Crystal record: Zn3PCl2I (Pm)

The starting structure is a calculated one, made by putting other elements into a structure from the Materials Project or the Crystallography Open Database and relaxing it with the learned potential PET-OMat.

Structure relaxed by r2SCAN in our DFT code. Also run on that structure: the hybrid HSE06 (our DFT code). Relaxed separately: PBEsol (our DFT code).

Computing times, on virtual CPUs of a shared AMD EPYC server
Method | k-points | One run
r2SCAN (our DFT code) | 4×6×4 | 66 s on 1 CPU
PBEsol (our DFT code) | 4×6×4 | 36 s on 1 CPU
GLLB-SC (GPAW) | 4×6×4 | not given
TASK (GPAW) | 4×6×4 | not given
HSE06 (our DFT code) | 2×4×2 | 42 s on 1 CPU
DD-RSH-CAM (our DFT code) | 2×4×2 | 55 s on 1 CPU
One run is the wall time to compute the 7-atom cell from scratch, at fixed geometry with those k-points, plus any analysis of its bands, orbitals and charges, which differs between methods. One run of DD-RSH-CAM (our DFT code) leaves out the run for its permittivity.

Spin-orbit coupling is left out of the properties listed below, though the crystal holds I. The formation energy's elemental references include the I2 molecule and orthorhombic P.

The crystal is monoclinic (Pm). Its primitive cell in extended XYZ format, in Å:
7
Lattice="6.7181 0 -0.036 0 4.0311 0 -0.4967 0 6.733" pbc="T T T"
P 4.644 0 0.887
Cl -0.107 0 4.461
Cl 1.3 2.016 0.59
Zn 0.002 0 0.002
Zn 4.686 0 3.17
Zn 3.783 2.016 0.221
I 3.167 2.016 4.164

Band gap (eV): r2SCAN gives 2.26, HSE06 gives 2.84, PBEsol gives 1.71
Formation energy (eV/atom): r2SCAN gives −0.879, PBEsol gives −0.731
Volume per atom (Å³): r2SCAN gives 26.04, PBEsol gives 25.40
Mean static permittivity: r2SCAN gives 8.6, PBEsol gives 8.8
Bulk modulus (GPa): PBEsol gives 30
Harmonic-mean electron mass (m_e): r2SCAN gives 0.271, PBEsol gives 0.240

In r2SCAN the gap is direct. The hybrid DD-RSH-CAM in our DFT code disagrees on the band gap, giving 3.65 eV.

At 0 K, r2SCAN finds no imaginary vibration at the zone centre.